Relaxed structures: ZrWO4

In ZrWO4, one Zr atom in 4 was replaced by Nb or Ta. All runs used one cell of 24 atoms, in which the atoms and the lattice relaxed.

ZrWO4 (started in I41/amd), relaxed in GAM (VASP):
{"group": "Fddd", "origin": 2, "cell": {"a": 7.124, "b": 7.128, "c": 10.208}, "sites": [["O", "32h", 0.1201, 0.3695, 0.25], ["W", "8a", 0.125, 0.125, 0.125], ["Zr", "8b", 0.125, 0.125, 0.625]]}

Nb substituting for Zr in ZrWO4 (I41/amd), 1 in 4, relaxed in r2SCAN (our DFT code):
{"group": "C222", "cell": {"a": 7.02, "b": 10.056, "c": 7.013}, "sites": [["Nb", "2b", 0, 0.5, 0], ["O", "8l", 0.0053, 0.1252, 0.7562], ["O", "8l", 0.0067, 0.3774, 0.7467], ["O", "8l", 0.2434, 0.3746, 0.5053], ["O", "8l", 0.2464, 0.122, 0.9929], ["W", "2a", 0, 0, 0], ["W", "2c", 0, 0.5, 0.5], ["W", "4k", 0.25, 0.25, 0.7555], ["Zr", "2d", 0, 0, 0.5], ["Zr", "4k", 0.25, 0.25, 0.2503]]}

Nb substituting for Zr in ZrWO4 (I41/amd), 1 in 4, relaxed in PBEsol (our DFT code):
{"group": "C222", "cell": {"a": 6.991, "b": 10.012, "c": 6.978}, "sites": [["Nb", "2b", 0, 0.5, 0], ["O", "8l", 0.0061, 0.1251, 0.7565], ["O", "8l", 0.0075, 0.3774, 0.7455], ["O", "8l", 0.2431, 0.3743, 0.5057], ["O", "8l", 0.2453, 0.1213, 0.9918], ["W", "2a", 0, 0, 0], ["W", "2c", 0, 0.5, 0.5], ["W", "4k", 0.25, 0.25, 0.7568], ["Zr", "2d", 0, 0, 0.5], ["Zr", "4k", 0.25, 0.25, 0.249]]}

Nb substituting for Zr in ZrWO4 (I41/amd), 1 in 4, relaxed in GAM (VASP):
{"group": "C222", "cell": {"a": 7.12, "b": 10.158, "c": 7.113}, "sites": [["Nb", "2b", 0, 0.5, 0], ["O", "8l", 0.005, 0.1253, 0.7549], ["O", "8l", 0.0063, 0.377, 0.747], ["O", "8l", 0.2442, 0.3747, 0.5038], ["O", "8l", 0.2461, 0.1225, 0.9936], ["W", "2a", 0, 0, 0], ["W", "2c", 0, 0.5, 0.5], ["W", "4k", 0.25, 0.25, 0.7572], ["Zr", "2d", 0, 0, 0.5], ["Zr", "4k", 0.25, 0.25, 0.2522]]}

Ta substituting for Zr in ZrWO4 (I41/amd), 1 in 4, relaxed in r2SCAN (our DFT code):
{"group": "C222", "cell": {"a": 7.009, "b": 10.081, "c": 7.007}, "sites": [["O", "8l", 0.0049, 0.1254, 0.7564], ["O", "8l", 0.0061, 0.379, 0.7518], ["O", "8l", 0.2427, 0.3748, 0.5052], ["O", "8l", 0.2479, 0.379, 0.9938], ["Ta", "2b", 0, 0.5, 0], ["W", "2a", 0, 0, 0], ["W", "2c", 0, 0.5, 0.5], ["W", "4k", 0.25, 0.25, 0.7516], ["Zr", "2d", 0, 0, 0.5], ["Zr", "4k", 0.25, 0.25, 0.2506]]}

Ta substituting for Zr in ZrWO4 (I41/amd), 1 in 4, relaxed in PBEsol (our DFT code):
{"group": "C222", "cell": {"a": 6.976, "b": 10.044, "c": 6.972}, "sites": [["O", "8l", 0.0058, 0.1253, 0.7572], ["O", "8l", 0.0071, 0.3788, 0.7499], ["O", "8l", 0.2422, 0.3746, 0.5056], ["O", "8l", 0.2499, 0.1209, 0.9922], ["Ta", "2b", 0, 0.5, 0], ["W", "2a", 0, 0, 0], ["W", "2c", 0, 0.5, 0.5], ["W", "4k", 0.25, 0.25, 0.7515], ["Zr", "2d", 0, 0, 0.5], ["Zr", "4k", 0.25, 0.25, 0.2491]]}

Ta substituting for Zr in ZrWO4 (I41/amd), 1 in 4, relaxed in GAM (VASP):
{"group": "C222", "cell": {"a": 7.112, "b": 10.172, "c": 7.109}, "sites": [["O", "8l", 0.0042, 0.1257, 0.7552], ["O", "8l", 0.0055, 0.3788, 0.7525], ["O", "8l", 0.2435, 0.3748, 0.5039], ["O", "8l", 0.2472, 0.3785, 0.9946], ["Ta", "2b", 0, 0.5, 0], ["W", "2a", 0, 0, 0], ["W", "2c", 0, 0.5, 0.5], ["W", "4k", 0.25, 0.25, 0.751], ["Zr", "2d", 0, 0, 0.5], ["Zr", "4k", 0.25, 0.25, 0.2509]]}
